Relaxed structures: BeO

Biaxial strain was applied to BeO in the (110) plane. Positive strain is tensile. The atoms and the rest of the lattice relaxed, so that the only stress is the imposed one.

BeO (P42/mnm), relaxed in optPBE-vdW (VASP):
{"group": "P4_2/mnm", "cell": {"a": 4.655, "c": 2.71}, "sites": [["Be", "4f", 0.1738, 0.1738, 0], ["O", "4g", 0.1887, 0.8113, 0]]}

BeO (P42/mnm), relaxed in AM05 (VASP):
{"group": "P4_2/mnm", "cell": {"a": 4.619, "c": 2.692}, "sites": [["Be", "4f", 0.1733, 0.1733, 0], ["O", "4g", 0.1887, 0.8113, 0]]}

BeO (P42/mnm), relaxed in r2SCAN+D3(BJ) (our DFT code):
{"group": "P4_2/mnm", "cell": {"a": 4.586, "c": 2.676}, "sites": [["Be", "4f", 0.1732, 0.1732, 0], ["O", "4g", 0.189, 0.811, 0]]}

BeO (P42/mnm), +1.5% biaxial strain in the (110) plane, relaxed in r2SCAN (our DFT code):
{"group": "Cmmm", "cell": {"a": 6.462, "b": 6.609, "c": 2.724}, "sites": [["Be", "4g", 0.1735, 0, 0], ["Be", "4j", 0, 0.3262, 0.5], ["O", "4h", 0.1893, 0.5, 0.5], ["O", "4i", 0, 0.1891, 0]]}

BeO (P42/mnm), +1.5% biaxial strain in the (110) plane, relaxed in PBEsol (our DFT code):
{"group": "Cmmm", "cell": {"a": 6.464, "b": 6.615, "c": 2.728}, "sites": [["Be", "4g", 0.1736, 0, 0], ["Be", "4j", 0, 0.3261, 0.5], ["O", "4h", 0.1893, 0.5, 0.5], ["O", "4i", 0, 0.1891, 0]]}

BeO (P42/mnm), +1.5% biaxial strain in the (110) plane, relaxed in optPBE-vdW (VASP):
{"group": "Cmmm", "cell": {"a": 6.534, "b": 6.682, "c": 2.751}, "sites": [["Be", "4g", 0.1741, 0, 0], ["Be", "4j", 0, 0.3257, 0.5], ["O", "4h", 0.1892, 0.5, 0.5], ["O", "4i", 0, 0.189, 0]]}

BeO (P42/mnm), +1.5% biaxial strain in the (110) plane, relaxed in r2SCAN+D3(BJ) (our DFT code):
{"group": "Cmmm", "cell": {"a": 6.435, "b": 6.583, "c": 2.716}, "sites": [["Be", "4g", 0.1735, 0, 0], ["Be", "4j", 0, 0.3263, 0.5], ["O", "4h", 0.1895, 0.5, 0.5], ["O", "4i", 0, 0.1893, 0]]}

BeO (P42/mnm), +3% biaxial strain in the (110) plane, relaxed in r2SCAN (our DFT code):
{"group": "Cmmm", "cell": {"a": 6.414, "b": 6.707, "c": 2.764}, "sites": [["Be", "4g", 0.1738, 0, 0], ["Be", "4j", 0, 0.3258, 0.5], ["O", "4h", 0.1899, 0.5, 0.5], ["O", "4i", 0, 0.1893, 0]]}

BeO (P42/mnm), +3% biaxial strain in the (110) plane, relaxed in PBEsol (our DFT code):
{"group": "Cmmm", "cell": {"a": 6.414, "b": 6.713, "c": 2.768}, "sites": [["Be", "4g", 0.1739, 0, 0], ["Be", "4j", 0, 0.3256, 0.5], ["O", "4h", 0.1898, 0.5, 0.5], ["O", "4i", 0, 0.1893, 0]]}

BeO (P42/mnm), +3% biaxial strain in the (110) plane, relaxed in optPBE-vdW (VASP):
{"group": "Cmmm", "cell": {"a": 6.486, "b": 6.781, "c": 2.791}, "sites": [["Be", "4g", 0.1743, 0, 0], ["Be", "4j", 0, 0.3253, 0.5], ["O", "4h", 0.1897, 0.5, 0.5], ["O", "4i", 0, 0.1892, 0]]}

BeO (P42/mnm), +3% biaxial strain in the (110) plane, relaxed in r2SCAN+D3(BJ) (our DFT code):
{"group": "Cmmm", "cell": {"a": 6.387, "b": 6.68, "c": 2.756}, "sites": [["Be", "4g", 0.1737, 0, 0], ["Be", "4j", 0, 0.3258, 0.5], ["O", "4h", 0.1901, 0.5, 0.5], ["O", "4i", 0, 0.1896, 0]]}

BeO (P42/mnm), +4.5% biaxial strain in the (110) plane, relaxed in r2SCAN (our DFT code):
{"group": "Cmmm", "cell": {"a": 6.369, "b": 6.804, "c": 2.804}, "sites": [["Be", "4g", 0.174, 0, 0], ["Be", "4j", 0, 0.3255, 0.5], ["O", "4h", 0.1905, 0.5, 0.5], ["O", "4i", 0, 0.1895, 0]]}

BeO (P42/mnm), +4.5% biaxial strain in the (110) plane, relaxed in PBEsol (our DFT code):
{"group": "Cmmm", "cell": {"a": 6.365, "b": 6.81, "c": 2.808}, "sites": [["Be", "4g", 0.1742, 0, 0], ["Be", "4j", 0, 0.3253, 0.5], ["O", "4h", 0.1905, 0.5, 0.5], ["O", "4i", 0, 0.1895, 0]]}

BeO (P42/mnm), +4.5% biaxial strain in the (110) plane, relaxed in optPBE-vdW (VASP):
{"group": "Cmmm", "cell": {"a": 6.441, "b": 6.88, "c": 2.832}, "sites": [["Be", "4g", 0.1746, 0, 0], ["Be", "4j", 0, 0.325, 0.5], ["O", "4h", 0.1903, 0.5, 0.5], ["O", "4i", 0, 0.1894, 0]]}

BeO (P42/mnm), +4.5% biaxial strain in the (110) plane, relaxed in AM05 (VASP):
{"group": "Cmmm", "cell": {"a": 6.383, "b": 6.826, "c": 2.813}, "sites": [["Be", "4g", 0.1741, 0, 0], ["Be", "4j", 0, 0.3253, 0.5], ["O", "4h", 0.1904, 0.5, 0.5], ["O", "4i", 0, 0.1895, 0]]}

BeO (P42/mnm), +4.5% biaxial strain in the (110) plane, relaxed in r2SCAN+D3(BJ) (our DFT code):
{"group": "Cmmm", "cell": {"a": 6.342, "b": 6.777, "c": 2.796}, "sites": [["Be", "4g", 0.174, 0, 0], ["Be", "4j", 0, 0.3255, 0.5], ["O", "4h", 0.1907, 0.5, 0.5], ["O", "4i", 0, 0.1898, 0]]}

BeO (P42/mnm), +4.5% biaxial strain in the (110) plane, other dimensions held, relaxed in r2SCAN (our DFT code):
{"group": "Cmmm", "cell": {"a": 6.511, "b": 6.804, "c": 2.804}, "sites": [["Be", "4g", 0.1739, 0, 0], ["Be", "4j", 0, 0.3258, 0.5], ["O", "4h", 0.1893, 0.5, 0.5], ["O", "4i", 0, 0.1887, 0]]}

BeO (P42/mnm), +4.5% biaxial strain in the (110) plane, other dimensions held, relaxed in PBEsol (our DFT code):
{"group": "Cmmm", "cell": {"a": 6.517, "b": 6.81, "c": 2.808}, "sites": [["Be", "4g", 0.174, 0, 0], ["Be", "4j", 0, 0.3256, 0.5], ["O", "4h", 0.1892, 0.5, 0.5], ["O", "4i", 0, 0.1886, 0]]}

BeO (P42/mnm), +4.5% biaxial strain in the (110) plane, other dimensions held, relaxed in optPBE-vdW (VASP):
{"group": "Cmmm", "cell": {"a": 6.583, "b": 6.88, "c": 2.832}, "sites": [["Be", "4g", 0.1745, 0, 0], ["Be", "4j", 0, 0.3253, 0.5], ["O", "4h", 0.1891, 0.5, 0.5], ["O", "4i", 0, 0.1886, 0]]}

BeO (P42/mnm), +4.5% biaxial strain in the (110) plane, other dimensions held, relaxed in r2SCAN+D3(BJ) (our DFT code):
{"group": "Cmmm", "cell": {"a": 6.485, "b": 6.777, "c": 2.796}, "sites": [["Be", "4g", 0.1739, 0, 0], ["Be", "4j", 0, 0.3258, 0.5], ["O", "4h", 0.1895, 0.5, 0.5], ["O", "4i", 0, 0.1889, 0]]}
